Tetragonal Pb4HgSeTe4 from first principles

Pb4HgSeTe4 was modelled from Pb4CdSeTe4 (I4/mmm; itself made from PbTe by substitution) by replacing Cd by Hg.

Structure relaxed by r2SCAN in the program VASP. Also run on that structure: the hybrid HSE06 (VASP). Relaxed separately: PBEsol (VASP).

Computing times, on virtual CPUs of a shared Intel Xeon server
Method | k-points | One run
r2SCAN (VASP) | 6×6×6 | 4.9 min on 4 CPUs
PBEsol (VASP) | 6×6×6 | 3.9 min on 1 CPU
SCAN (VASP) | 6×6×6 | 6.7 min on 12 CPUs
SCAN+rVV10 (VASP) | 6×6×6 | 6.1 min on 16 CPUs
B3LYP (VASP) | 3×3×3 | 2.9 min on 16 CPUs
HSE06 (VASP) | 3×3×3 | 3 min on 16 CPUs
One run is the wall time to compute the 10-atom cell from scratch, at fixed geometry with those k-points, plus any analysis of its bands, orbitals and charges, which differs between methods.

A machine-learned potential finds that this structure, once disturbed, distorts and gains at least 20 meV per atom. Spin-orbit coupling is left out of the properties listed below, though the crystal holds Hg, Pb and Te. Optical values are for the mean permittivity over polarisations, from direct transitions, broadened by 0.1 eV or more, and lack excitons, local fields and phonons. They have a k-mesh of their own (8×8×8), which can leave them a few per cent off. For HSE06 they come from the transitions of r2SCAN, all moved by the difference between the direct gaps, which can jump by a few tenths of an eV where that gap changes its k-point or its bands. The onset of absorption is not the band gap. In tests on known crystals, it was typically 23% too low in PBEsol and 8% too low in r2SCAN, but 9% too high with the hybrid HSE06.

The crystal is tetragonal (I4/mmm). Its primitive cell in extended XYZ format, in Å:
10
Lattice="0 -4.6109 0 -4.6109 0 0 2.3055 -2.3055 -15.6744" pbc="T T T"
Se 0 0 0
Hg -2.305 -2.305 0
Te 0 -4.611 -12.834
Te -2.305 -2.305 -2.84
Te 0 -4.611 -6.241
Te -2.305 -2.305 -9.433
Pb 0 -4.611 -2.824
Pb -2.305 -2.305 -6.284
Pb 0 -4.611 -9.39
Pb -2.305 -2.305 -12.85

At 0 K, PBEsol finds it unstable, with imaginary vibration at the zone centre (down to 55i cm⁻¹).

Property | Method and value
Band gap (eV) | r2SCAN gives 0.26, HSE06 gives 0.47, PBEsol gives 0.00
Formation energy (eV/atom) | r2SCAN gives −0.410, PBEsol gives −0.291
Volume per atom (Å³) | r2SCAN gives 33.32, PBEsol gives 31.68
Onset of strong absorption (10 per μm), in eV | r2SCAN gives 1.24, HSE06 gives 1.55
Reflectance at 589 nm (%) | r2SCAN gives 60.2, HSE06 gives 55.8, PBEsol gives 65.9
Refractive index at 589 nm | r2SCAN gives 5.20, HSE06 gives 5.88, PBEsol gives 4.41

The hybrid B3LYP in the program VASP disagrees on the band gap, giving 0.76 eV. The tight-binding model GFN1-xTB disagrees on the volume per atom, giving 29.04 Å³.